Relaxed structures: Nb2AlSb3

One point defect at a time was put into Nb2AlSb3: Al-on-Sb antisite (8-fold site); Sb interstitial; He interstitial. The perfect cell has 24 atoms. Its lattice was held, and the atoms relaxed.

Nb2AlSb3 (P-4m2), relaxed in PBEsol:
{"group": "P-4m2", "cell": {"a": 3.801, "c": 8.303}, "sites": [["Al", "1a", 0, 0, 0], ["Nb", "2g", 0, 0.5, 0.2551], ["Sb", "1b", 0.5, 0.5, 0], ["Sb", "2g", 0, 0.5, 0.613]]}

A neutral Al-on-Sb antisite (8-fold site) in Nb2AlSb3 (P-4m2), 24-atom cell, relaxed in r2SCAN:
{"group": "I-4m2", "cell": {"a": 7.668, "c": 16.726}, "sites": [["Al", "2a", 0, 0, 0], ["Al", "8g", 0.2408, 0.2408, 0], ["Nb", "8i", 0, 0.2499, 0.3722], ["Nb", "8i", 0, 0.2503, 0.8725], ["Sb", "2b", 0, 0, 0.5], ["Sb", "4f", 0, 0.5, 0.0001], ["Sb", "8i", 0, 0.2482, 0.1917], ["Sb", "8i", 0, 0.2495, 0.6932]]}

A neutral Al-on-Sb antisite (8-fold site) in Nb2AlSb3 (P-4m2), 24-atom cell, relaxed in PBEsol:
{"group": "I-4m2", "cell": {"a": 7.601, "c": 16.606}, "sites": [["Al", "2a", 0, 0, 0], ["Al", "8g", 0.2409, 0.2409, 0], ["Nb", "8i", 0, 0.2499, 0.3722], ["Nb", "8i", 0, 0.2504, 0.8723], ["Sb", "2b", 0, 0, 0.5], ["Sb", "4f", 0, 0.5, 0.5], ["Sb", "8i", 0, 0.2484, 0.1921], ["Sb", "8i", 0, 0.2497, 0.6935]]}

A neutral Sb interstitial in Nb2AlSb3 (P-4m2), 24-atom cell, relaxed in r2SCAN:
25
Lattice="0 7.6681 0 -7.6681 0 0 3.834 3.834 8.363" pbc="T T T"
Al -3.754 3.861 0.05
Nb 0.08 1.281 1.998
Sb 0.08 3.861 2.027
Nb 0.08 6.441 1.998
Nb -3.754 1.861 2.129
Nb -3.754 5.861 2.129
Sb -5.298 3.861 3.386
Sb -2.209 3.861 3.386
Sb -5.501 7.695 3.369
Sb -2.006 7.695 3.369
Sb 0.08 5.814 5.044
Sb 0.08 9.576 5.044
Sb -3.754 5.815 5.29
Sb -3.754 9.575 5.29
Nb -1.7 3.861 6.145
Nb 1.861 3.861 6.145
Nb -1.711 7.695 6.253
Nb 1.872 7.695 6.253
Al -3.754 7.695 7.848
Al -3.754 3.861 7.946
Al 0.08 3.861 8.29
Sb -1.806 5.723 8.323
Sb 1.967 5.723 8.323
Sb -1.806 9.667 8.323
Sb 1.967 9.667 8.323

A neutral Sb interstitial in Nb2AlSb3 (P-4m2), 24-atom cell, relaxed in PBEsol:
25
Lattice="0 7.6014 0 -7.6014 0 0 3.8007 3.8007 8.3029" pbc="T T T"
Al -3.721 3.827 0.079
Nb 0.08 1.274 1.992
Sb 0.08 3.827 1.956
Nb 0.08 6.381 1.992
Nb -3.721 1.841 2.122
Nb -3.721 5.813 2.122
Sb -5.261 3.827 3.367
Sb -2.181 3.827 3.367
Sb -5.452 7.628 3.356
Sb -1.99 7.628 3.356
Sb 0.08 5.748 4.984
Sb 0.08 9.509 4.984
Sb -3.721 5.774 5.266
Sb -3.721 9.483 5.266
Nb -1.679 3.827 6.104
Nb 1.839 3.827 6.104
Nb -1.648 7.628 6.211
Nb 1.808 7.628 6.211
Al -3.721 7.628 7.712
Al -3.721 3.827 7.885
Al 0.08 3.827 8.243
Sb -1.792 5.679 8.274
Sb 1.952 5.679 8.274
Sb -1.792 9.578 8.274
Sb 1.952 9.578 8.274

A neutral He interstitial in Nb2AlSb3 (P-4m2), 24-atom cell, relaxed in r2SCAN:
25
Lattice="0 7.6681 0 -7.6681 0 0 3.834 3.834 8.363" pbc="T T T"
Al -0.077 0.027 0.038
Sb -5.82 1.917 0.036
Sb -2.001 1.917 0.036
Al -0.077 3.807 0.038
Al -3.911 3.819 0.088
Sb -5.898 5.751 0.09
Sb -1.924 5.751 0.09
Al -3.911 7.683 0.088
Nb -3.911 1.917 2.185
Nb -0.077 1.917 2.158
Nb -3.911 5.751 2.18
Nb -0.077 5.751 2.203
Sb -5.823 3.835 3.283
Sb -1.998 3.835 3.283
Sb -5.823 7.667 3.283
Sb -1.998 7.667 3.283
Sb -0.077 9.585 5.025
Sb -3.911 5.751 5.172
Sb -0.077 5.751 5.177
Sb -3.911 9.585 5.167
Nb -2.004 3.837 6.268
Nb 1.851 3.837 6.268
Nb -2.004 7.665 6.268
Nb 1.851 7.665 6.268
He -0.077 9.585 7.293

A neutral He interstitial in Nb2AlSb3 (P-4m2), 24-atom cell, relaxed in PBEsol:
25
Lattice="0 7.6014 0 -7.6014 0 0 3.8007 3.8007 8.3029" pbc="T T T"
Al -0.076 0.03 0.037
Sb -5.766 1.9 0.035
Sb -1.987 1.9 0.035
Al -0.076 3.77 0.037
Al -3.877 3.792 0.086
Sb -5.849 5.701 0.089
Sb -1.905 5.701 0.089
Al -3.877 7.61 0.085
Nb -0.076 1.9 2.143
Nb -3.877 1.9 2.169
Nb -3.877 5.701 2.163
Nb -0.076 5.701 2.188
Sb -5.772 3.802 3.259
Sb -1.982 3.802 3.259
Sb -5.772 7.6 3.259
Sb -1.982 7.6 3.259
Sb -0.076 9.502 4.991
Sb -3.877 5.701 5.135
Sb -0.076 5.701 5.14
Sb -3.877 9.502 5.129
Nb -1.986 3.802 6.223
Nb 1.834 3.802 6.223
Nb -1.986 7.6 6.223
Nb 1.834 7.6 6.223
He -0.076 9.502 7.247
